Relaxed structures: AgCuAl6

In AgCuAl6, every Ag atom was replaced by Ti, Ru or Rh. Each began in the structure of AgCuAl6, and the atoms and the lattice relaxed within its symmetry.

AgCuAl6 (Fm-3m), relaxed in TM (VASP):
{"group": "Fm-3m", "cell": {"a": 7.898}, "sites": [["Ag", "4b", 0, 0, 0.5], ["Al", "24d", 0, 0.25, 0.25], ["Cu", "4a", 0, 0, 0]]}

AgCuAl6 (Fm-3m), relaxed in HSE03 (our DFT code):
{"group": "Fm-3m", "cell": {"a": 8.004}, "sites": [["Ag", "4b", 0, 0, 0.5], ["Al", "24d", 0, 0.25, 0.25], ["Cu", "4a", 0, 0, 0]]}

TiCuAl6 (Fm-3m), relaxed in PBEsol (our DFT code):
{"group": "Fm-3m", "cell": {"a": 7.847}, "sites": [["Al", "24d", 0, 0.25, 0.25], ["Cu", "4a", 0, 0, 0], ["Ti", "4b", 0, 0, 0.5]]}

TiCuAl6 (Fm-3m), relaxed in LDA (Quantum ESPRESSO):
{"group": "Fm-3m", "cell": {"a": 7.769}, "sites": [["Al", "24d", 0, 0.25, 0.25], ["Cu", "4a", 0, 0, 0], ["Ti", "4b", 0, 0, 0.5]]}

TiCuAl6 (Fm-3m), relaxed in TM (VASP):
{"group": "Fm-3m", "cell": {"a": 7.82}, "sites": [["Al", "24d", 0, 0.25, 0.25], ["Cu", "4a", 0, 0, 0], ["Ti", "4b", 0, 0, 0.5]]}

TiCuAl6 (Fm-3m), relaxed in SCAN (GPAW):
{"group": "Fm-3m", "cell": {"a": 7.841}, "sites": [["Al", "24d", 0, 0.25, 0.25], ["Cu", "4a", 0, 0, 0], ["Ti", "4b", 0, 0, 0.5]]}

TiCuAl6 (Fm-3m), relaxed in HSE03 (our DFT code):
{"group": "Fm-3m", "cell": {"a": 7.887}, "sites": [["Al", "24d", 0, 0.25, 0.25], ["Cu", "4a", 0, 0, 0], ["Ti", "4b", 0, 0, 0.5]]}

TiCuAl6 (Fm-3m), relaxed in HSE06 (our DFT code):
{"group": "Fm-3m", "cell": {"a": 7.881}, "sites": [["Al", "24d", 0, 0.25, 0.25], ["Cu", "4a", 0, 0, 0], ["Ti", "4b", 0, 0, 0.5]]}

RuCuAl6 (Fm-3m), relaxed in TM (VASP):
{"group": "Fm-3m", "cell": {"a": 7.675}, "sites": [["Al", "24d", 0, 0.25, 0.25], ["Cu", "4a", 0, 0, 0], ["Ru", "4b", 0, 0, 0.5]]}

RuCuAl6 (Fm-3m), relaxed in SCAN (GPAW):
{"group": "Fm-3m", "cell": {"a": 7.691}, "sites": [["Al", "24d", 0, 0.25, 0.25], ["Cu", "4a", 0, 0, 0], ["Ru", "4b", 0, 0, 0.5]]}

RuCuAl6 (Fm-3m), relaxed in HSE03 (our DFT code):
{"group": "Fm-3m", "cell": {"a": 7.728}, "sites": [["Al", "24d", 0, 0.25, 0.25], ["Cu", "4a", 0, 0, 0], ["Ru", "4b", 0, 0, 0.5]]}

RhCuAl6 (Fm-3m), relaxed in TM (VASP):
{"group": "Fm-3m", "cell": {"a": 7.711}, "sites": [["Al", "24d", 0, 0.25, 0.25], ["Cu", "4a", 0, 0, 0], ["Rh", "4b", 0, 0, 0.5]]}

RhCuAl6 (Fm-3m), relaxed in SCAN (GPAW):
{"group": "Fm-3m", "cell": {"a": 7.731}, "sites": [["Al", "24d", 0, 0.25, 0.25], ["Cu", "4a", 0, 0, 0], ["Rh", "4b", 0, 0, 0.5]]}

RhCuAl6 (Fm-3m), relaxed in HSE03 (our DFT code):
{"group": "Fm-3m", "cell": {"a": 7.78}, "sites": [["Al", "24d", 0, 0.25, 0.25], ["Cu", "4a", 0, 0, 0], ["Rh", "4b", 0, 0, 0.5]]}
